Relaxed structures: Ge3Si7

The amount of Ga in Ge3Si7 was varied, by putting it in place of one Si atom (site 2 of 4) in cells of 20 and 10 atoms. In each cell the atoms and the lattice relaxed.

Ge3Si7 (Imm2), relaxed in PBE (GPAW):
{"group": "Imm2", "cell": {"a": 3.933, "b": 19.639, "c": 5.55}, "sites": [["Ge", "2a", 0, 0, 0.5002], ["Ge", "4d", 0, 0.2, 0.4996], ["Si", "2b", 0, 0.5, 0.7449], ["Si", "4d", 0, 0.1, 0.7574], ["Si", "4d", 0, 0.3022, 0.7455], ["Si", "4d", 0, 0.4009, 0.4999]]}

Ga substituting for Si (site 2 of 4) in Ge3Si7 (Imm2), 7.14% Ga, relaxed in PBE (GPAW):
20
Lattice="3.9435 0 -5.5642 3.9513 -0.0002 5.5698 -1.9754 -9.8607 -2.7847" pbc="T T T"
Si 1.967 -7.914 -5.559
Si 1.967 -5.968 -4.192
Ge 3.958 -9.851 -2.779
Ge -0.004 -5.954 -2.768
Ge 3.943 -5.911 -2.775
Si 3.944 -1.956 -2.8
Si 0.003 -3.952 -1.423
Si 3.947 -3.892 -1.411
Si 3.947 -0.011 -1.414
Si 0.006 -7.911 -1.333
Si 3.944 -7.883 -1.339
Si 1.973 -7.869 0.016
Ge 5.933 -3.957 0.003
Ge 1.957 -3.942 -0.002
Ge 1.957 0.001 0.001
Si 1.978 -9.804 1.363
Si 1.982 -5.937 1.382
Si 1.943 -1.972 1.406
Si 5.96 -1.975 1.402
Ga 3.947 -1.95 2.779

Ga substituting for Si (site 2 of 4) in Ge3Si7 (Imm2), 14.3% Ga, relaxed in PBE (GPAW):
10
Lattice="3.9199 0 0 0.0001 -0.0001 -5.637 -1.96 9.9308 2.8187" pbc="T T T"
Si 1.96 1.978 -4.158
Si 0 2.004 -2.798
Ge 0 5.923 -2.825
Si 0 7.944 -1.489
Si 0 0.067 -1.431
Si 0 3.934 -1.411
Ge 1.96 0.037 -0.003
Ge 1.96 3.933 0.021
Ga 1.96 7.966 0.024
Si 1.96 5.937 1.387
